Relaxed structures: PtS2Cl6

Hydrostatic pressure was applied to PtS2Cl6. The atoms and the lattice relaxed at each pressure.

PtS2Cl6 (P-1), relaxed in r2SCAN+D3(BJ) (our DFT code):
{"group": "P-1", "cell": {"a": 4.943, "b": 6.017, "c": 7.992, "alpha": 101.66, "beta": 96.9, "gamma": 100.83}, "sites": [["Cl", "2i", 0.0606, 0.5336, 0.2384], ["Cl", "2i", 0.2809, 0.1904, 0.4432], ["Cl", "2i", 0.3227, 0.1051, 0.8276], ["Pt", "1a", 0, 0, 0], ["S", "2i", 0.2873, 0.2818, 0.2127]]}

PtS2Cl6 (P-1), relaxed in rVV10 (our DFT code):
{"group": "P-1", "cell": {"a": 4.885, "b": 6.076, "c": 8.028, "alpha": 101.68, "beta": 97.15, "gamma": 100.19}, "sites": [["Cl", "2i", 0.0584, 0.5374, 0.2372], ["Cl", "2i", 0.2811, 0.1922, 0.45], ["Cl", "2i", 0.3283, 0.1101, 0.8261], ["Pt", "1a", 0, 0, 0], ["S", "2i", 0.2935, 0.2816, 0.2155]]}

PtS2Cl6 (P-1), relaxed in HSE06+D3(BJ) (our DFT code):
{"group": "P-1", "cell": {"a": 4.756, "b": 6.211, "c": 8.049, "alpha": 102.69, "beta": 96.7, "gamma": 98.75}, "sites": [["Cl", "2i", 0.0729, 0.5218, 0.2337], ["Cl", "2i", 0.2746, 0.1907, 0.4412], ["Cl", "2i", 0.3166, 0.1203, 0.8301], ["Pt", "1a", 0, 0, 0], ["S", "2i", 0.2944, 0.2671, 0.2126]]}

PtS2Cl6 (P-1), relaxed in optB88-vdW (CP2K):
{"group": "P-1", "cell": {"a": 4.886, "b": 6.024, "c": 8.026, "alpha": 101.49, "beta": 97.21, "gamma": 100.43}, "sites": [["Cl", "2i", 0.0565, 0.5402, 0.236], ["Cl", "2i", 0.2812, 0.1915, 0.4483], ["Cl", "2i", 0.3308, 0.106, 0.8269], ["Pt", "1a", 0, 0, 0], ["S", "2i", 0.2943, 0.2846, 0.2143]]}

PtS2Cl6 (P-1), at 2 GPa, relaxed in r2SCAN+D3(BJ) (our DFT code):
{"group": "P-1", "cell": {"a": 4.845, "b": 5.749, "c": 7.77, "alpha": 100.63, "beta": 97.29, "gamma": 102.89}, "sites": [["Cl", "2i", 0.0453, 0.5444, 0.2453], ["Cl", "2i", 0.2905, 0.1927, 0.4508], ["Cl", "2i", 0.3396, 0.1004, 0.8256], ["Pt", "1a", 0, 0, 0], ["S", "2i", 0.2928, 0.3018, 0.2175]]}

PtS2Cl6 (P-1), at 2 GPa, relaxed in rVV10 (our DFT code):
{"group": "P-1", "cell": {"a": 4.84, "b": 5.793, "c": 7.818, "alpha": 100.44, "beta": 97.37, "gamma": 102.81}, "sites": [["Cl", "2i", 0.0407, 0.547, 0.2456], ["Cl", "2i", 0.2911, 0.1924, 0.4556], ["Cl", "2i", 0.3457, 0.1041, 0.8247], ["Pt", "1a", 0, 0, 0], ["S", "2i", 0.2962, 0.3034, 0.2192]]}

PtS2Cl6 (P-1), at 2 GPa, relaxed in HSE06+D3(BJ) (our DFT code):
{"group": "P-1", "cell": {"a": 4.78, "b": 5.754, "c": 7.76, "alpha": 100.86, "beta": 97.09, "gamma": 102.44}, "sites": [["Cl", "2i", 0.0487, 0.5413, 0.2457], ["Cl", "2i", 0.2893, 0.1924, 0.4491], ["Cl", "2i", 0.3393, 0.1055, 0.8262], ["Pt", "1a", 0, 0, 0], ["S", "2i", 0.2952, 0.2989, 0.2179]]}

PtS2Cl6 (P-1), at 4 GPa, relaxed in rVV10 (our DFT code):
{"group": "P-1", "cell": {"a": 4.783, "b": 5.654, "c": 7.697, "alpha": 99.87, "beta": 97.51, "gamma": 103.82}, "sites": [["Cl", "2i", 0.0322, 0.5507, 0.2495], ["Cl", "2i", 0.2955, 0.1916, 0.4583], ["Cl", "2i", 0.3544, 0.1006, 0.8237], ["Pt", "1a", 0, 0, 0], ["S", "2i", 0.2994, 0.3136, 0.2208]]}

PtS2Cl6 (P-1), at 4 GPa, relaxed in HSE06+D3(BJ) (our DFT code):
{"group": "P-1", "cell": {"a": 4.719, "b": 5.588, "c": 7.622, "alpha": 100.28, "beta": 97.32, "gamma": 103.27}, "sites": [["Cl", "2i", 0.0416, 0.5483, 0.2489], ["Cl", "2i", 0.2939, 0.1929, 0.4531], ["Cl", "2i", 0.3476, 0.0994, 0.8239], ["Pt", "1a", 0, 0, 0], ["S", "2i", 0.2997, 0.3095, 0.22]]}

PtS2Cl6 (P-1), at 6 GPa, relaxed in r2SCAN+D3(BJ) (our DFT code):
{"group": "P-1", "cell": {"a": 4.717, "b": 5.511, "c": 7.544, "alpha": 99.72, "beta": 97.61, "gamma": 104.1}, "sites": [["Cl", "2i", 0.0335, 0.5533, 0.2499], ["Cl", "2i", 0.2973, 0.1929, 0.4568], ["Cl", "2i", 0.353, 0.0926, 0.8223], ["Pt", "1a", 0, 0, 0], ["S", "2i", 0.3006, 0.3179, 0.2203]]}

PtS2Cl6 (P-1), at 6 GPa, relaxed in rVV10 (our DFT code):
{"group": "P-1", "cell": {"a": 4.737, "b": 5.555, "c": 7.6, "alpha": 99.47, "beta": 97.59, "gamma": 104.43}, "sites": [["Cl", "2i", 0.0271, 0.5536, 0.2521], ["Cl", "2i", 0.2982, 0.191, 0.46], ["Cl", "2i", 0.3597, 0.0964, 0.8223], ["Pt", "1a", 0, 0, 0], ["S", "2i", 0.3023, 0.3208, 0.2215]]}

PtS2Cl6 (P-1), at 6 GPa, relaxed in HSE06+D3(BJ) (our DFT code):
{"group": "P-1", "cell": {"a": 4.672, "b": 5.475, "c": 7.518, "alpha": 99.88, "beta": 97.45, "gamma": 103.76}, "sites": [["Cl", "2i", 0.0374, 0.553, 0.2509], ["Cl", "2i", 0.2968, 0.1932, 0.4557], ["Cl", "2i", 0.3525, 0.0939, 0.8218], ["Pt", "1a", 0, 0, 0], ["S", "2i", 0.3034, 0.3168, 0.2209]]}

PtS2Cl6 (P-1), at 8 GPa, relaxed in r2SCAN+D3(BJ) (our DFT code):
{"group": "P-1", "cell": {"a": 4.675, "b": 5.433, "c": 7.458, "alpha": 99.38, "beta": 97.68, "gamma": 104.45}, "sites": [["Cl", "2i", 0.0303, 0.5563, 0.2513], ["Cl", "2i", 0.2993, 0.193, 0.4584], ["Cl", "2i", 0.3564, 0.0881, 0.8204], ["Pt", "1a", 0, 0, 0], ["S", "2i", 0.3035, 0.3235, 0.2205]]}

PtS2Cl6 (P-1), at 8 GPa, relaxed in rVV10 (our DFT code):
{"group": "P-1", "cell": {"a": 4.701, "b": 5.478, "c": 7.513, "alpha": 99.11, "beta": 97.62, "gamma": 104.86}, "sites": [["Cl", "2i", 0.0237, 0.5562, 0.2539], ["Cl", "2i", 0.3003, 0.1908, 0.4612], ["Cl", "2i", 0.3631, 0.0914, 0.8206], ["Pt", "1a", 0, 0, 0], ["S", "2i", 0.3048, 0.3267, 0.2214]]}

PtS2Cl6 (P-1), at 8 GPa, relaxed in HSE06+D3(BJ) (our DFT code):
{"group": "P-1", "cell": {"a": 4.633, "b": 5.389, "c": 7.431, "alpha": 99.54, "beta": 97.54, "gamma": 104.1}, "sites": [["Cl", "2i", 0.0345, 0.5569, 0.2521], ["Cl", "2i", 0.2988, 0.1935, 0.4576], ["Cl", "2i", 0.3557, 0.0885, 0.8198], ["Pt", "1a", 0, 0, 0], ["S", "2i", 0.3066, 0.3226, 0.2213]]}

PtS2Cl6 (P-1), at 8 GPa, relaxed in optB88-vdW (CP2K):
{"group": "P-1", "cell": {"a": 4.706, "b": 5.463, "c": 7.464, "alpha": 98.8, "beta": 97.67, "gamma": 104.95}, "sites": [["Cl", "2i", 0.024, 0.5589, 0.251], ["Cl", "2i", 0.2996, 0.1913, 0.4612], ["Cl", "2i", 0.3624, 0.0846, 0.8193], ["Pt", "1a", 0, 0, 0], ["S", "2i", 0.3056, 0.3296, 0.2194]]}
